Relaxed structures: BaSnO3

One point defect at a time was put into strained BaSnO3: O vacancy (site 1 of 2); O vacancy (site 2 of 2). The perfect cell has 30 atoms. Its lattice was held, and the atoms relaxed.

BaSnO3 (P4/mmm), under -3% of biaxial strain in the (001) plane, relaxed in AM05 (SIESTA):
{"group": "P4/mmm", "cell": {"a": 4.001, "c": 4.256}, "sites": [["Ba", "1d", 0.5, 0.5, 0.5], ["O", "1b", 0, 0, 0.5], ["O", "2f", 0, 0.5, 0], ["Sn", "1a", 0, 0, 0]]}

A neutral O vacancy (site 1 of 2) in BaSnO3 (P4/mmm), under -3% of biaxial strain in the (001) plane, 30-atom cell, relaxed in PBEsol (VASP):
29
Lattice="-4.001 -4.001 -4.2063 -4.001 4.001 -4.2063 4.001 0 -8.4126" pbc="T T T"
O -4.018 -0.05 -14.721
Ba -1.918 -1.999 -14.629
O -2.022 0.162 -12.65
Sn -4.017 -0.003 -12.621
Ba -1.965 -1.997 -10.564
O -4.005 -0.002 -10.52
O -0.013 0.042 -10.509
Ba -2.054 1.997 -10.497
O -3.787 -2.004 -8.416
O -0.215 -2.004 -8.421
O -5.987 -0.189 -8.389
O 1.985 -0.189 -8.447
Sn -3.989 -0.003 -8.422
Sn -0.014 -0.003 -8.415
O -2.001 0.215 -8.418
O -4.206 1.997 -8.447
O 0.203 1.997 -8.389
O -2.001 3.774 -8.418
Ba -2.038 -1.997 -6.272
O -3.989 0.042 -6.328
O 0.003 -0.002 -6.316
Ba -1.948 1.997 -6.34
O -4.002 -1.998 -4.212
Sn 0.015 -0.003 -4.216
Sn -4.002 0.188 -4.212
O -1.981 0.162 -4.186
Sn -4.002 3.847 -4.212
Ba -2.084 -1.999 -2.207
O 0.015 -0.05 -2.116

A neutral O vacancy (site 1 of 2) in BaSnO3 (P4/mmm), under -3% of biaxial strain in the (001) plane, 30-atom cell, relaxed in AM05 (SIESTA):
29
Lattice="-4.001 -4.001 -4.2561 -4.001 4.001 -4.2561 4.001 0 -8.5123" pbc="T T T"
O -4.036 -0.054 -14.9
Ba -1.907 -1.999 -14.786
Sn -4.027 -0.004 -12.775
O -2.031 0.241 -12.834
Ba -1.958 -1.995 -10.703
O -4.006 -0.003 -10.645
O -0.03 0.046 -10.637
Ba -2.073 1.996 -10.638
O 1.977 -0.27 -8.58
O -3.679 -2.004 -8.533
O -0.324 -2.004 -8.503
O -5.98 -0.27 -8.456
Sn -3.981 -0.002 -8.517
Sn -0.022 -0.002 -8.519
O -2.001 0.331 -8.518
O -4.309 1.996 -8.547
O 0.306 1.996 -8.489
O -2.001 3.653 -8.518
O -3.972 0.046 -6.399
O 0.003 -0.003 -6.391
Ba -1.93 1.996 -6.398
Ba -2.044 -1.995 -6.333
O -4.002 -1.997 -4.262
Sn 0.024 -0.004 -4.261
Sn -4.002 0.217 -4.262
Sn -4.002 3.826 -4.262
O -1.971 0.241 -4.202
Ba -2.096 -1.999 -2.25
O 0.033 -0.054 -2.136

A neutral O vacancy (site 2 of 2) in BaSnO3 (P4/mmm), under -3% of biaxial strain in the (001) plane, 30-atom cell, relaxed in PBEsol (VASP):
29
Lattice="-4.001 -4.001 -4.2063 -4.001 4.001 -4.2063 4.001 0 -8.4126" pbc="T T T"
Sn -3.973 0.005 -16.182
O -2.036 0.005 -12.693
O -0.027 -2.01 -12.608
Sn -4.031 0.005 -12.582
Sn -0.012 0.005 -12.57
O -0.027 2.021 -12.608
Ba -2.087 -1.926 -10.489
O -4.067 0.005 -10.535
O -0.022 0.005 -10.496
Ba -2.087 1.936 -10.489
O -4.004 -1.983 -8.472
O -0.009 -2.01 -8.54
O -2.032 0.005 -8.467
O -4.004 1.993 -8.472
O -0.009 2.021 -8.54
O -6.033 0.005 -8.434
Sn -4.039 0.005 -8.355
Sn -0.025 0.005 -8.391
O 2.001 0.005 -8.37
O -4.011 0.005 -6.28
O -0.083 0.005 -6.333
Ba -2.093 -2.04 -6.213
Ba -2.093 2.05 -6.213
O 2.013 0.005 -4.501
O -2.016 0.005 -4.207
Sn -0.003 0.005 -4.239
O 0.056 0.005 -2.218
Ba -1.863 -1.851 -1.995
Ba -1.863 1.862 -1.995

A neutral O vacancy (site 2 of 2) in BaSnO3 (P4/mmm), under -3% of biaxial strain in the (001) plane, 30-atom cell, relaxed in AM05 (SIESTA):
29
Lattice="-4.001 -4.001 -4.2561 -4.001 4.001 -4.2561 4.001 0 -8.5123" pbc="T T T"
Sn -3.966 0.005 -16.307
O -2.046 0.005 -12.871
O -0.029 -2.017 -12.771
O -0.029 2.027 -12.771
Sn -4.046 0.005 -12.699
Sn -0.014 0.005 -12.694
O -4.091 0.005 -10.652
Ba -2.091 -1.911 -10.61
O -0.022 0.005 -10.612
Ba -2.091 1.921 -10.61
O -0.009 -2.013 -8.694
O -0.009 2.024 -8.694
O -3.996 -1.982 -8.59
O -6.041 0.005 -8.556
O -2.036 0.005 -8.594
O -3.996 1.992 -8.59
Sn -0.024 0.005 -8.47
O 2.009 0.005 -8.471
Sn -4.045 0.005 -8.419
O -0.11 0.005 -6.405
O -4.01 0.005 -6.339
Ba -2.09 -2.027 -6.248
Ba -2.09 2.037 -6.248
O 2.022 0.005 -4.667
Sn 0.015 0.005 -4.275
O -2.01 0.005 -4.242
O 0.087 0.005 -2.254
Ba -1.859 -1.844 -1.998
Ba -1.859 1.854 -1.998
